Computed properties of Pb2SnHgTe4 (P4/mmm)

This crystal was modelled from Pb2SnHgTe4 (P4mm; itself made from PbTe by substitution) by rearranging the Hg and Pb atoms into a pattern of space group P4/mmm.

Method
We optimised the atoms and lattice with plane-wave PBEsol, keeping the symmetry. For comparison we relaxed it with the machine-learned potential PET-MAD-S 1.6.

Computing times, on virtual CPUs of a shared Intel Xeon (Granite Rapids) server
Method | k-points | One run
PBEsol | 9×9×3 | 81 s on 1 CPU
PET-MAD-S 1.6 | n/a | under 1 s on 1 CPU
One run is the wall time to compute the 8-atom cell from scratch, at fixed geometry with those k-points, plus any analysis of its bands, orbitals and charges, which differs between methods.

A machine-learned potential finds that this structure, once disturbed, distorts and gains at least 17 meV per atom. The density of states is a broadened average over interpolated bands, and can be 20% or more from the value at the Fermi level itself.

Structure
The crystal is tetragonal (P4/mmm). Its primitive cell in fractional coordinates:
a, b, c = 4.439, 4.439, 12.706 Å; α, β, γ = 90°, 90°, 90°
Sn 0 0 0.755
Te 0 0 0.0024
Te 0.5 0.5 0.255
Te 0 0 0.5077
Te 0.5 0.5 0.755
Pb 0.5 0.5 0.0079
Pb 0.5 0.5 0.5021
Hg 0 0 0.255

Properties
Property | Method and value
Formation energy (eV/atom) | PBEsol gives −0.247, PET-MAD-S 1.6 gives −0.335
Volume per atom (Å³) | PBEsol gives 31.30, PET-MAD-S 1.6 gives 33.01
Bulk modulus (GPa) | PBEsol gives 46, PET-MAD-S 1.6 gives 39
Density of states at E_F (states/eV per atom) | PBEsol gives 0.28
Shear modulus (GPa) | PBEsol gives 19, PET-MAD-S 1.6 gives 17
Highest phonon at Γ (cm⁻¹) | PBEsol gives 116, PET-MAD-S 1.6 gives 115

It has no band gap in PBEsol.

Stability
At 0 K, PBEsol finds no imaginary vibration at the zone centre, though PET-MAD-S 1.6 finds it unstable, with imaginary vibration in a supercell of 32 atoms (down to 48i cm⁻¹).